Crystal record: MnReO3F2 (Cmcm)

The starting structure is that of CuWO3F2 (P21/m), with Cu replaced by Mn, and W replaced by Re.

Method
VASP relaxed the atoms and the lattice in PBE+U, with PBE PAW potentials (O, F, Mn_pv, Re), a 520 eV cutoff, Gaussian smearing of 0.05 eV, U = 3.9 eV on Mn d and 5×3×2 k-points along the computed cell's own vectors. r2SCAN was run once at that geometry, with no U, from the same starting spins. The spins are collinear and spin–orbit coupling is left out, so no moment has an orbital part. An atom's moment is the part within a sphere round it, so the atoms' moments needn't add up to the cell's. In a test, such moments on V to Ni lay typically 0.2 to 0.4 μB from measured ordered moments. In a test, a search of spin orders like the one below ended with antiparallel spins for three in four known antiferromagnets, and with parallel ones for seven in eight ferromagnets.

Computing times, on virtual CPUs of a shared Intel Xeon server
Method | k-points | Work | Runs | Total CPU time
PBE+U (VASP) | 5×3×2 | 1 cell of 28 atoms, relaxed | 10 | 13 h
r2SCAN (VASP) | 5×3×2 | 1 cell of 28 atoms, fixed geometry | 1 | 2.5 h
A total includes any relaxation, mostly from another method's geometry, and further runs for band edges, spin states, other properties or references, whose cells and meshes can differ.

A machine-learned potential finds that the relaxed structure, once disturbed, distorts and gains about 9 meV per atom or more. The PBE+U formation energy is against the pure elements, each relaxed by the same method but with no U on Mn. It includes the fitted corrections of Wang et al. (2021) that the Materials Project uses: −0.687 eV for each O, −0.462 eV for each F and −1.668 eV for each Mn. In a test on known compounds, such values lay typically 0.05 eV per atom from measured enthalpies, and over 0.18 in one case of ten. It doesn't show whether the crystal is stable against other compounds.

Structure
The crystal is orthorhombic (Cmcm). Its 28-atom cell in JSON:
{"lattice_angstrom": [[-1.641, 0.0, 5.2628], [7.485, 0.0, -0.3327], [0.0, 9.945, 0.0]], "species": ["O", "O", "O", "O", "O", "O", "O", "O", "O", "O", "O", "O", "F", "F", "F", "F", "F", "F", "F", "F", "Mn", "Mn", "Mn", "Mn", "Re", "Re", "Re", "Re"], "fractional": [[0.8336, 0.0834, 0.6095], [0.1664, 0.4166, 0.3905], [0.1664, 0.4166, 0.1095], [0.9033, 0.1008, 0.25], [0.0967, 0.3992, 0.75], [0.8336, 0.0834, 0.8905], [0.8336, 0.5834, 0.6095], [0.1664, 0.9166, 0.3905], [0.1664, 0.9166, 0.1095], [0.9033, 0.6008, 0.25], [0.0967, 0.8992, 0.75], [0.8336, 0.5834, 0.8905], [0.3663, 0.2166, 0.8861], [0.6337, 0.2834, 0.1139], [0.6337, 0.2834, 0.3861], [0.3663, 0.2166, 0.6139], [0.3663, 0.7166, 0.8861], [0.6337, 0.7834, 0.1139], [0.6337, 0.7834, 0.3861], [0.3663, 0.7166, 0.6139], [0.5, 0.0, 0.5], [0.5, 0.0, 0.0], [0.5, 0.5, 0.5], [0.5, 0.5, 0.0], [0.9536, 0.3634, 0.25], [0.0464, 0.1366, 0.75], [0.9536, 0.8634, 0.25], [0.0464, 0.6366, 0.75]]}

Spin moments in μB, in the same order of atoms:
PBE+U: −0.02 0.02 −0.02 0.00 0.00 0.02 0.02 −0.02 0.02 0.00 0.00 −0.02 0.00 0.00 0.00 0.00 0.00 0.00 0.00 0.00 4.63 −4.63 −4.63 4.63 0.00 0.00 0.00 0.00
r2SCAN: −0.03 0.03 −0.03 0.00 0.00 0.03 0.03 −0.03 0.03 0.00 0.00 −0.03 0.00 0.00 0.00 0.00 0.00 0.00 0.00 0.00 4.54 −4.54 −4.54 4.54 0.00 0.00 0.00 0.00

Results
Property | Method and value
Net spin moment of the 28-atom cell | PBE+U gives 0.00 μB, r2SCAN gives 0.00 μB
Formation energy | PBE+U gives −2.322 eV/atom
Volume | PBE+U gives 13.80 Å³ per atom

In PBE+U the state given has antiparallel spins that cancel, and a gap at the computed k-points. Its spins started with sizes of 5 μB on Mn. The cell was doubled to hold this order. The crystal was first relaxed from a start with parallel spins, and two other patterns of signs were then tried at that geometry. The lower lay 50 meV per atom of Mn below the first state, so it was relaxed in its turn and is the one given. The first had parallel spins, with a net moment of 23.78 μB for this cell. An order that wasn't tried may lie lower. The relaxation kept the symmetry of the atoms and their starting spins. Any distortions of under 0.02 Å were then averaged out. The crystal started in the space group P21/m and ended in Cmcm. That change may belong to this one state at 0 K, and need not be seen in a sample.